Relaxed structures: CoNiSi4

A uniaxial stress strained CoNiSi4 along [0001]. Positive strain is tensile. Indices refer to the conventional cell of the ordered crystal (R-3m). On the cubic axes of the simpler crystal in which Co and Ni aren't told apart, [0001] is of the type <111>. The atoms and the rest of the lattice relaxed, so that the only stress is the imposed one.

CoNiSi4 (R-3m), +3% uniaxial strain along [0001], relaxed in PBEsol (Quantum ESPRESSO) (doubtful):
{"group": "R-3m", "cell": {"a": 3.741, "c": 19.034}, "sites": [["Co", "3a", 0, 0, 0], ["Ni", "3b", 0, 0, 0.5], ["Si", "6c", 0, 0, 0.1214], ["Si", "6c", 0, 0, 0.3746]]}

CoNiSi4 (R-3m), +3% uniaxial strain along [0001], other dimensions held, relaxed in PBEsol (Quantum ESPRESSO) (doubtful):
{"group": "R-3m", "cell": {"a": 3.769, "c": 19.034}, "sites": [["Co", "3a", 0, 0, 0], ["Ni", "3b", 0, 0, 0.5], ["Si", "6c", 0, 0, 0.1216], ["Si", "6c", 0, 0, 0.3742]]}
